Relaxed structures: Ge3Si

One point defect at a time was put into Ge3Si: Si vacancy (site 3 of 4); Si vacancy (site 4 of 4); Ge vacancy (site 3 of 12). The perfect cell has 64 atoms. Its lattice was held, and the atoms relaxed.

Ge3Si (Pm), relaxed in r2SCAN+rVV10:
{"group": "Pm", "cell": {"a": 6.828, "b": 3.948, "c": 12.955, "beta": 90.01}, "sites": [["Ge", "1a", 0.0011, 0, 0.5924], ["Ge", "1a", 0.0047, 0, 0.0915], ["Ge", "1a", 0.0048, 0, 0.4052], ["Ge", "1a", 0.6628, 0, 0.654], ["Ge", "1a", 0.6698, 0, 0.845], ["Ge", "1b", 0.1629, 0.5, 0.8452], ["Ge", "1b", 0.1702, 0.5, 0.6558], ["Ge", "1b", 0.495, 0.5, 0.4069], ["Ge", "1b", 0.4952, 0.5, 0.0963], ["Ge", "1b", 0.4991, 0.5, 0.9085], ["Ge", "1b", 0.8332, 0.5, 0.344], ["Ge", "1b", 0.8341, 0.5, 0.1551], ["Si", "1a", 0.0009, 0, 0.9067], ["Si", "1a", 0.3329, 0, 0.1587], ["Si", "1a", 0.334, 0, 0.3422], ["Si", "1b", 0.4992, 0.5, 0.5924]]}

A neutral Si vacancy (site 3 of 4) in Ge3Si (Pm), 64-atom cell, relaxed in r2SCAN:
63
Lattice="6.8507 -7.9255 0.0009 6.8507 7.9255 0.0009 -6.849 0 12.9898" pbc="T T T"
Si 6.879 -3.959 1.192
Ge 3.467 -1.968 1.182
Ge 10.312 -1.977 1.176
Si 0.032 0 1.183
Si 6.875 0 1.245
Ge 3.467 1.968 1.182
Ge 10.312 1.977 1.176
Si 6.879 3.959 1.192
Ge 5.776 -5.955 1.995
Ge 9.148 -3.965 1.993
Ge 5.766 -1.988 2.02
Ge 2.279 0 2.03
Ge 9.148 0 2.018
Ge 5.766 1.988 2.02
Ge 9.148 3.965 1.993
Ge 5.776 5.955 1.995
Ge 5.728 -5.99 4.49
Ge 2.328 -3.949 4.48
Ge 5.708 -1.988 4.484
Ge 2.266 0 4.549
Ge 9.202 0 4.498
Ge 5.708 1.988 4.484
Ge 2.328 3.949 4.48
Ge 5.728 5.99 4.49
Si 3.461 -5.924 5.268
Ge 6.86 -3.986 5.296
Si 3.446 -1.967 5.292
Ge 6.878 0 5.283
Si 3.446 1.967 5.292
Ge 6.86 3.986 5.296
Si 3.461 5.924 5.268
Ge -0.028 0 5.581
Ge 3.535 -5.943 7.671
Ge 0.019 -3.829 7.732
Ge 3.453 -1.952 7.699
Ge 6.871 0 7.712
Ge 3.453 1.952 7.699
Ge 0.019 3.829 7.732
Ge 3.535 5.943 7.671
Ge 1.075 -1.643 8.441
Ge -1.971 0 8.389
Ge 1.075 1.643 8.441
Ge 1.215 -5.901 8.504
Si 4.587 -3.955 8.526
Si 4.617 0 8.518
Si 4.587 3.955 8.526
Ge 1.215 5.901 8.504
Si -2.25 -3.969 10.907
Ge 1.165 -1.946 10.917
Si -2.192 0 10.866
Si 4.619 0 10.903
Ge 1.165 1.946 10.917
Si -2.25 3.969 10.907
Ge 1.195 -5.938 10.951
Ge 1.195 5.938 10.951
Ge -3.33 -1.962 11.708
Ge 3.49 -1.97 11.712
Ge -3.33 1.962 11.708
Ge 3.49 1.97 11.712
Ge 0.009 -3.951 11.763
Ge 0.009 0 11.845
Ge 6.869 0 11.769
Ge 0.009 3.951 11.763

A neutral Si vacancy (site 3 of 4) in Ge3Si (Pm), 64-atom cell, relaxed in PBEsol:
63
Lattice="6.844 -7.9155 0.0004 6.844 7.9155 0.0004 -6.8432 0 12.9833" pbc="T T T"
Si 6.875 -3.955 1.187
Ge 3.466 -1.962 1.175
Ge 10.307 -1.973 1.168
Si 0.034 0 1.174
Si 6.874 0 1.248
Ge 3.466 1.962 1.175
Ge 10.307 1.973 1.168
Si 6.875 3.955 1.187
Ge 5.776 -5.951 2.006
Ge 9.141 -3.958 1.995
Ge 5.761 -1.987 2.021
Ge 2.273 0 2.039
Ge 9.144 0 2.027
Ge 5.761 1.987 2.021
Ge 9.141 3.958 1.995
Ge 5.776 5.951 2.006
Ge 5.743 -6.01 4.504
Ge 2.326 -3.944 4.482
Ge 5.699 -1.986 4.484
Ge 9.202 0 4.505
Ge 5.699 1.986 4.484
Ge 2.326 3.944 4.482
Ge 5.743 6.01 4.504
Ge 2.247 0 4.555
Si 3.472 -5.915 5.273
Ge 6.85 -3.985 5.303
Si 3.438 -1.96 5.298
Ge 6.874 0 5.283
Si 3.438 1.96 5.298
Ge 6.85 3.985 5.303
Si 3.472 5.915 5.273
Ge -0.007 0 5.712
Ge 3.561 -5.952 7.677
Ge 0.022 -3.835 7.744
Ge 3.402 -1.951 7.708
Ge 6.861 0 7.714
Ge 3.402 1.951 7.708
Ge 0.022 3.835 7.744
Ge 3.561 5.952 7.677
Ge 0.985 -1.568 8.373
Ge -1.848 0 8.362
Ge 0.985 1.568 8.373
Ge 1.227 -5.901 8.492
Si 4.577 -3.937 8.516
Si 4.593 0 8.504
Si 4.577 3.937 8.516
Ge 1.227 5.901 8.492
Si -2.175 0 10.845
Ge 1.194 -5.93 10.94
Si -2.25 -3.968 10.895
Ge 1.152 -1.938 10.867
Si 4.609 0 10.886
Ge 1.152 1.938 10.867
Si -2.25 3.968 10.895
Ge 1.194 5.93 10.94
Ge -3.323 -1.956 11.694
Ge 3.472 -1.966 11.695
Ge -3.323 1.956 11.694
Ge 3.472 1.966 11.695
Ge 0.008 -3.94 11.751
Ge 0.012 0 11.842
Ge 6.857 0 11.757
Ge 0.008 3.94 11.751

A neutral Si vacancy (site 3 of 4) in Ge3Si (Pm), 64-atom cell, relaxed in r2SCAN+rVV10:
63
Lattice="6.8283 -7.8965 -0.0003 6.8283 7.8965 -0.0003 -6.829 0 12.9554" pbc="T T T"
Si 6.857 -3.944 1.186
Ge 3.456 -1.959 1.178
Ge 10.279 -1.969 1.172
Si 0.032 0 1.177
Si 6.853 0 1.245
Ge 3.456 1.959 1.178
Ge 10.279 1.969 1.172
Si 6.857 3.944 1.186
Ge 5.758 -5.934 1.99
Ge 9.118 -3.951 1.985
Ge 5.747 -1.982 2.015
Ge 2.27 0 2.028
Ge 9.119 0 2.014
Ge 5.747 1.982 2.015
Ge 9.118 3.951 1.985
Ge 5.758 5.934 1.99
Ge 5.711 -5.973 4.478
Ge 2.317 -3.934 4.465
Ge 5.687 -1.981 4.472
Ge 2.249 0 4.538
Ge 9.171 0 4.485
Ge 5.687 1.981 4.472
Ge 2.317 3.934 4.465
Ge 5.711 5.973 4.478
Si 3.449 -5.901 5.253
Ge 6.836 -3.973 5.282
Si 3.431 -1.959 5.277
Ge 6.855 0 5.267
Si 3.431 1.959 5.277
Ge 6.836 3.973 5.282
Si 3.449 5.901 5.253
Ge -0.031 0 5.594
Ge 3.527 -5.926 7.65
Ge 3.527 5.926 7.65
Ge 0.02 -3.808 7.712
Ge 3.433 -1.944 7.678
Ge 6.849 0 7.689
Ge 3.433 1.944 7.678
Ge 0.02 3.808 7.712
Ge 1.058 -1.607 8.41
Ge -1.938 0 8.355
Ge 1.058 1.607 8.41
Ge 1.213 -5.877 8.479
Si 4.569 -3.939 8.501
Si 4.6 0 8.493
Si 4.569 3.939 8.501
Ge 1.213 5.877 8.479
Si -2.182 0 10.829
Ge 1.191 -5.916 10.92
Si -2.246 -3.955 10.878
Ge 1.158 -1.936 10.881
Si 4.602 0 10.872
Ge 1.158 1.936 10.881
Si -2.246 3.955 10.878
Ge 1.191 5.916 10.92
Ge 0.008 -3.935 11.729
Ge -3.32 -1.953 11.676
Ge 3.474 -1.962 11.68
Ge 6.845 0 11.733
Ge -3.32 1.953 11.676
Ge 3.474 1.962 11.68
Ge 0.008 3.935 11.729
Ge 0.007 0 11.817

A neutral Si vacancy (site 4 of 4) in Ge3Si (Pm), 64-atom cell, relaxed in r2SCAN:
63
Lattice="6.8507 -7.9255 0.0009 6.8507 7.9255 0.0009 -6.849 0 12.9898" pbc="T T T"
Ge 3.461 -1.963 1.114
Ge 3.461 1.963 1.114
Si 6.845 -3.96 1.21
Ge 10.277 -1.981 1.185
Si 0.011 0 1.204
Si 6.808 0 1.196
Ge 10.277 1.981 1.185
Si 6.845 3.96 1.21
Ge 5.739 -5.949 2.003
Ge 9.125 -3.983 1.984
Ge 5.73 -1.98 2.03
Ge 2.286 0 1.996
Ge 9.096 0 1.989
Ge 5.73 1.98 2.03
Ge 9.125 3.983 1.984
Ge 5.739 5.949 2.003
Ge 5.674 -5.945 4.474
Ge 2.31 -3.953 4.484
Ge 5.676 -1.983 4.492
Ge 2.301 0 4.498
Ge 9.145 0 4.491
Ge 5.676 1.983 4.492
Ge 2.31 3.953 4.484
Ge 5.674 5.945 4.474
Si 3.422 -5.949 5.286
Ge 6.844 -3.966 5.301
Si 3.419 -1.978 5.31
Ge -0.03 0 5.306
Ge 6.836 0 5.309
Si 3.419 1.978 5.31
Ge 6.844 3.966 5.301
Si 3.422 5.949 5.286
Ge 3.453 -5.947 7.721
Ge -0.041 -3.958 7.738
Ge 3.443 -1.975 7.722
Ge 6.823 0 7.745
Ge 3.443 1.975 7.722
Ge -0.041 3.958 7.738
Ge 3.453 5.947 7.721
Ge -0.086 0 7.776
Ge 1.142 -5.939 8.544
Ge 1.142 5.939 8.544
Si 4.557 -3.953 8.559
Ge 1.122 -1.976 8.553
Si -2.345 0 8.616
Si 4.565 0 8.555
Ge 1.122 1.976 8.553
Si 4.557 3.953 8.559
Si -2.276 -3.973 10.939
Si 4.59 0 10.936
Si -2.276 3.973 10.939
Ge 1.299 -5.972 10.996
Ge 1.036 -1.918 11.007
Ge 1.036 1.918 11.007
Ge 1.299 5.972 10.996
Ge -3.117 -1.787 11.625
Ge -3.117 1.787 11.625
Ge 3.407 -1.957 11.736
Ge 3.407 1.957 11.736
Ge 0.002 -4.003 11.793
Ge -0.422 0 11.781
Ge 6.873 0 11.788
Ge 0.002 4.003 11.793

A neutral Si vacancy (site 4 of 4) in Ge3Si (Pm), 64-atom cell, relaxed in PBEsol:
63
Lattice="6.844 -7.9155 0.0004 6.844 7.9155 0.0004 -6.8432 0 12.9833" pbc="T T T"
Ge 3.451 -1.961 1.079
Ge 3.451 1.961 1.079
Si 6.836 -3.949 1.204
Ge 10.266 -1.98 1.179
Si 0.014 0 1.2
Si 6.794 0 1.156
Ge 10.266 1.98 1.179
Si 6.836 3.949 1.204
Ge 5.733 -5.941 1.999
Ge 9.115 -3.981 1.981
Ge 5.716 -1.971 2.016
Ge 2.287 0 1.994
Ge 9.075 0 1.977
Ge 5.716 1.971 2.016
Ge 9.115 3.981 1.981
Ge 5.733 5.941 1.999
Ge 5.667 -5.941 4.467
Ge 2.313 -3.952 4.482
Ge 5.669 -1.98 4.48
Ge 2.296 0 4.495
Ge 9.137 0 4.479
Ge 5.669 1.98 4.48
Ge 2.313 3.952 4.482
Ge 5.667 5.941 4.467
Si 3.423 -5.948 5.3
Ge 6.839 -3.961 5.298
Si 3.417 -1.975 5.311
Ge -0.03 0 5.321
Ge 6.833 0 5.306
Si 3.417 1.975 5.311
Ge 6.839 3.961 5.298
Si 3.423 5.948 5.3
Ge 3.471 -5.969 7.735
Ge -0.044 -3.951 7.736
Ge 3.44 -1.973 7.721
Ge 6.82 0 7.744
Ge 3.44 1.973 7.721
Ge -0.044 3.951 7.736
Ge 3.471 5.969 7.735
Ge -0.128 0 7.787
Ge 1.151 -5.929 8.544
Ge 1.151 5.929 8.544
Si 4.548 -3.955 8.561
Ge 1.119 -1.965 8.551
Si 4.563 0 8.555
Ge 1.119 1.965 8.551
Si 4.548 3.955 8.561
Si -2.343 0 8.788
Si -2.283 -3.938 10.939
Si 4.588 0 10.932
Si -2.283 3.938 10.939
Ge 1.315 -5.962 10.998
Ge 1.029 -1.898 11.006
Ge 1.029 1.898 11.006
Ge 1.315 5.962 10.998
Ge -3.074 -1.692 11.577
Ge -3.074 1.692 11.577
Ge 3.401 -1.964 11.723
Ge -0.504 0 11.725
Ge 3.401 1.964 11.723
Ge 0.001 -3.993 11.78
Ge 6.87 0 11.777
Ge 0.001 3.993 11.78

A neutral Si vacancy (site 4 of 4) in Ge3Si (Pm), 64-atom cell, relaxed in r2SCAN+rVV10:
63
Lattice="6.8283 -7.8965 -0.0003 6.8283 7.8965 -0.0003 -6.829 0 12.9554" pbc="T T T"
Ge 3.45 -1.955 1.103
Ge 3.45 1.955 1.103
Si 6.823 -3.945 1.205
Ge 10.243 -1.974 1.18
Si 0.012 0 1.199
Si 6.782 0 1.187
Ge 10.243 1.974 1.18
Si 6.823 3.945 1.205
Ge 5.72 -5.928 1.997
Ge 9.096 -3.97 1.975
Ge 5.71 -1.973 2.024
Ge 2.279 0 1.99
Ge 9.063 0 1.98
Ge 5.71 1.973 2.024
Ge 9.096 3.97 1.975
Ge 5.72 5.928 1.997
Ge 5.655 -5.924 4.46
Ge 2.302 -3.938 4.469
Ge 5.656 -1.976 4.479
Ge 2.29 0 4.485
Ge 9.113 0 4.473
Ge 5.656 1.976 4.479
Ge 2.302 3.938 4.469
Ge 5.655 5.924 4.46
Si 3.41 -5.928 5.272
Ge 6.822 -3.952 5.285
Si 3.406 -1.97 5.294
Ge -0.033 0 5.298
Ge 6.814 0 5.293
Si 3.406 1.97 5.294
Ge 6.822 3.952 5.285
Si 3.41 5.928 5.272
Ge 3.443 -5.931 7.701
Ge -0.043 -3.943 7.716
Ge 3.427 -1.967 7.7
Ge 6.801 0 7.723
Ge 3.427 1.967 7.7
Ge -0.043 3.943 7.716
Ge 3.443 5.931 7.701
Ge -0.099 0 7.762
Ge 1.138 -5.916 8.521
Si 4.539 -3.939 8.533
Ge 1.115 -1.966 8.531
Si 4.548 0 8.531
Ge 1.115 1.966 8.531
Si 4.539 3.939 8.533
Ge 1.138 5.916 8.521
Si -2.345 0 8.641
Si -2.27 -3.96 10.909
Si 4.576 0 10.906
Si -2.27 3.96 10.909
Ge 1.307 -5.953 10.965
Ge 1.023 -1.906 10.977
Ge 1.023 1.906 10.977
Ge 1.307 5.953 10.965
Ge -3.084 -1.761 11.583
Ge -3.084 1.761 11.583
Ge 3.387 -1.948 11.705
Ge -0.455 0 11.742
Ge 3.387 1.948 11.705
Ge 0.004 -3.993 11.76
Ge 6.854 0 11.753
Ge 0.004 3.993 11.76

A neutral Ge vacancy (site 3 of 12) in Ge3Si (Pm), 64-atom cell, relaxed in r2SCAN:
63
Lattice="6.8507 -7.9255 0.0009 6.8507 7.9255 0.0009 -6.849 0 12.9898" pbc="T T T"
Si 6.834 0 1.049
Si 6.84 -3.94 1.197
Ge 3.444 -1.989 1.192
Ge 10.274 -1.969 1.177
Si -0.001 0 1.206
Ge 3.444 1.989 1.192
Ge 10.274 1.969 1.177
Si 6.84 3.94 1.197
Ge 5.732 -5.935 1.982
Ge 9.111 -3.956 2.007
Ge 5.758 -1.943 1.991
Ge 2.273 0 2
Ge 9.066 0 1.978
Ge 5.758 1.943 1.991
Ge 9.111 3.956 2.007
Ge 5.732 5.935 1.982
Ge 5.685 -5.936 4.446
Ge 5.685 5.936 4.446
Ge 2.312 -3.96 4.496
Ge 5.69 -1.973 4.488
Ge 2.312 0 4.482
Ge 9.157 0 4.487
Ge 5.69 1.973 4.488
Ge 2.312 3.96 4.496
Si 3.438 -5.947 5.286
Ge 6.848 -3.971 5.308
Si 3.426 -1.976 5.301
Ge -0.013 0 5.251
Ge 6.853 0 5.312
Si 3.426 1.976 5.301
Ge 6.848 3.971 5.308
Si 3.438 5.947 5.286
Ge 3.477 -5.95 7.71
Ge 3.448 -1.968 7.72
Ge -0.039 0 7.674
Ge 6.832 0 7.75
Ge 3.448 1.968 7.72
Ge 3.477 5.95 7.71
Ge -0.029 -3.945 7.758
Ge -0.029 3.945 7.758
Ge 1.162 -5.935 8.532
Ge 1.162 5.935 8.532
Si 4.555 -3.953 8.553
Ge 1.131 -1.941 8.584
Si -2.268 0 8.584
Si 4.574 0 8.558
Ge 1.131 1.941 8.584
Si 4.555 3.953 8.553
Si -2.295 -3.971 10.933
Si 4.582 0 10.942
Si -2.295 3.971 10.933
Ge 1.173 -5.894 10.979
Si -2.136 0 10.97
Ge 1.173 5.894 10.979
Ge 1.002 -1.594 11.058
Ge 1.002 1.594 11.058
Ge -3.338 -1.958 11.739
Ge 3.397 -1.951 11.725
Ge -3.338 1.958 11.739
Ge 3.397 1.951 11.725
Ge -0.019 -3.819 11.781
Ge 6.836 0 11.798
Ge -0.019 3.819 11.781

A neutral Ge vacancy (site 3 of 12) in Ge3Si (Pm), 64-atom cell, relaxed in PBEsol:
63
Lattice="6.844 -7.9155 0.0004 6.844 7.9155 0.0004 -6.8432 0 12.9833" pbc="T T T"
Si 6.844 0 0.884
Si 6.83 -3.934 1.187
Ge 3.457 -1.991 1.179
Ge 10.257 -1.959 1.161
Si 0.001 0 1.201
Ge 3.457 1.991 1.179
Ge 10.257 1.959 1.161
Si 6.83 3.934 1.187
Ge 5.723 -5.927 1.976
Ge 9.103 -3.95 2
Ge 5.775 -1.913 1.966
Ge 2.281 0 1.986
Ge 9.03 0 1.963
Ge 5.775 1.913 1.966
Ge 9.103 3.95 2
Ge 5.723 5.927 1.976
Ge 5.678 -5.927 4.441
Ge 5.678 5.927 4.441
Ge 2.315 -3.954 4.49
Ge 5.69 -1.966 4.466
Ge 2.317 0 4.466
Ge 9.146 0 4.471
Ge 5.69 1.966 4.466
Ge 2.315 3.954 4.49
Ge -0.002 0 5.245
Si 3.437 -5.944 5.29
Ge 6.847 -3.964 5.311
Si 3.428 -1.972 5.301
Ge 6.85 0 5.317
Si 3.428 1.972 5.301
Ge 6.847 3.964 5.311
Si 3.437 5.944 5.29
Ge 3.485 -5.95 7.715
Ge 3.431 -1.964 7.724
Ge -0.034 0 7.671
Ge 3.431 1.964 7.724
Ge 3.485 5.95 7.715
Ge -0.028 -3.933 7.765
Ge 6.82 0 7.753
Ge -0.028 3.933 7.765
Ge 1.167 -5.928 8.532
Ge 1.167 5.928 8.532
Si 4.549 -3.944 8.555
Ge 1.123 -1.933 8.633
Si -2.242 0 8.609
Si 4.564 0 8.562
Ge 1.123 1.933 8.633
Si 4.549 3.944 8.555
Si -2.305 -3.981 10.933
Si 4.547 0 10.944
Si -2.305 3.981 10.933
Ge 1.192 -5.9 10.981
Si -1.949 0 11.006
Ge 1.192 5.9 10.981
Ge 0.874 -1.503 11.134
Ge 0.874 1.503 11.134
Ge -3.294 -1.929 11.717
Ge 3.323 -1.948 11.699
Ge -3.294 1.929 11.717
Ge 3.323 1.948 11.699
Ge -0.02 -3.835 11.763
Ge 6.818 0 11.786
Ge -0.02 3.835 11.763

A neutral Ge vacancy (site 3 of 12) in Ge3Si (Pm), 64-atom cell, relaxed in r2SCAN+rVV10:
63
Lattice="6.8283 -7.8965 -0.0003 6.8283 7.8965 -0.0003 -6.829 0 12.9554" pbc="T T T"
Si 6.808 0 1.01
Si 6.816 -3.923 1.191
Ge 3.433 -1.984 1.188
Ge 10.237 -1.96 1.172
Si -0.001 0 1.202
Ge 3.433 1.984 1.188
Ge 10.237 1.96 1.172
Si 6.816 3.923 1.191
Ge 5.712 -5.912 1.974
Ge 9.081 -3.941 2.001
Ge 5.74 -1.931 1.983
Ge 2.267 0 1.993
Ge 9.028 0 1.966
Ge 5.74 1.931 1.983
Ge 9.081 3.941 2.001
Ge 5.712 5.912 1.974
Ge 5.665 -5.913 4.431
Ge 5.665 5.913 4.431
Ge 2.304 -3.946 4.484
Ge 5.672 -1.965 4.473
Ge 2.303 0 4.466
Ge 9.123 0 4.468
Ge 5.672 1.965 4.473
Ge 2.304 3.946 4.484
Ge -0.014 0 5.231
Si 3.425 -5.927 5.27
Ge 6.825 -3.957 5.294
Si 3.413 -1.968 5.285
Ge 6.83 0 5.299
Si 3.413 1.968 5.285
Ge 6.825 3.957 5.294
Si 3.425 5.927 5.27
Ge -0.042 0 7.646
Ge 3.467 -5.932 7.689
Ge -0.029 -3.929 7.74
Ge 3.433 -1.96 7.699
Ge 6.809 0 7.729
Ge 3.433 1.96 7.699
Ge -0.029 3.929 7.74
Ge 3.467 5.932 7.689
Ge 1.16 -5.912 8.509
Si 4.537 -3.939 8.529
Si 4.557 0 8.534
Si 4.537 3.939 8.529
Ge 1.16 5.912 8.509
Ge 1.124 -1.929 8.566
Si -2.257 0 8.57
Ge 1.124 1.929 8.566
Ge 1.173 -5.869 10.95
Si -2.293 -3.957 10.905
Si 4.563 0 10.913
Si -2.293 3.957 10.905
Ge 1.173 5.869 10.95
Ge 0.982 -1.553 11.037
Si -2.084 0 10.958
Ge 0.982 1.553 11.037
Ge -0.02 -3.798 11.748
Ge -3.321 -1.943 11.707
Ge 3.374 -1.943 11.693
Ge -3.321 1.943 11.707
Ge 3.374 1.943 11.693
Ge -0.02 3.798 11.748
Ge 6.812 0 11.764
